Orthorhombic Mn2AlO5 from first principles

The starting structure is that of FeTi2O5 (Cmcm), with Ti replaced by Mn, and Fe replaced by Al.

VASP relaxed the atoms and the lattice in PBE+U, with PBE PAW potentials (O, Al, Mn_pv), a 520 eV cutoff, Gaussian smearing of 0.05 eV, U = 3.9 eV on Mn d and 6×6×3 k-points along the computed cell's own vectors. r2SCAN was run once at that geometry, with no U, from the same starting spins. The spins are collinear and spin–orbit coupling is left out, so no moment has an orbital part. An atom's moment is the part within a sphere round it, so the atoms' moments needn't add up to the cell's. In a test, such moments on V to Ni lay typically 0.2 to 0.4 μB from measured ordered moments. In a test, a search of spin orders like the one below ended with antiparallel spins for three in four known antiferromagnets, and with parallel ones for seven in eight ferromagnets.

Computing times, on virtual CPUs of a shared server
Method | k-points | Work | Runs | Total CPU time
PBE+U (VASP) | 6×6×3 | 1 cell of 16 atoms, relaxed | 10 | 1.9 h
r2SCAN (VASP) | 6×6×3 | 1 cell of 16 atoms, fixed geometry | 1 | 23 min
A total includes any relaxation, mostly from another method's geometry, and further runs for band edges, spin states, other properties or references, whose cells and meshes can differ.

A machine-learned potential finds that the relaxed structure, once disturbed, distorts and gains about 6 meV per atom or more. In a metal, r2SCAN tends to overstate moments. The PBE+U formation energy is against the pure elements, each relaxed by the same method but with no U on Mn. It includes the fitted corrections of Wang et al. (2021) that the Materials Project uses: −0.687 eV for each O and −1.668 eV for each Mn. In a test on known compounds, such values lay typically 0.05 eV per atom from measured enthalpies, and over 0.18 in one case of ten. It doesn't show whether the crystal is stable against other compounds.

The crystal is orthorhombic, Cmcm (No. 63), with a = 3.835 Å, b = 9.646 Å, c = 9.428 Å. These and the sites are of the conventional cell, and the computed one has 16 atoms.

Element | Site | Position | Spin moment in PBE+U (μB) | Spin moment in r2SCAN (μB)
O | 8f | 0, 0.6863, 0.0762 | −0.12 | −0.05
O | 8f | 0, 0.0569, 0.6169 | −0.08 | 0.00
O | 4c | 0, 0.2434, 1/4 | −0.08 | −0.04
Al | 4c | 0, 0.1952, 3/4 | 0.02 | 0.02
Mn | 8f | 0, 0.1396, 0.0644 | 3.66 | 3.45

Property | Method and value
Net spin moment of the 16-atom cell | PBE+U gives 14.00 μB, r2SCAN gives 14.00 μB
Formation energy | PBE+U gives −2.325 eV/atom
Volume | PBE+U gives 10.90 Å³ per atom

In PBE+U the state given has parallel spins, and no gap or one of under 0.1 eV. Its spins started with sizes of 5 μB on Mn. The crystal was first relaxed from a start with parallel spins, and two other patterns of signs were then tried at that geometry. The first state is the one given. The nearest other had antiparallel spins that cancel, and lay 21 meV per atom of Mn above it. An order that wasn't tried may lie lower. The relaxation kept the symmetry of the atoms and their starting spins. Any distortions of under 0.02 Å were then averaged out.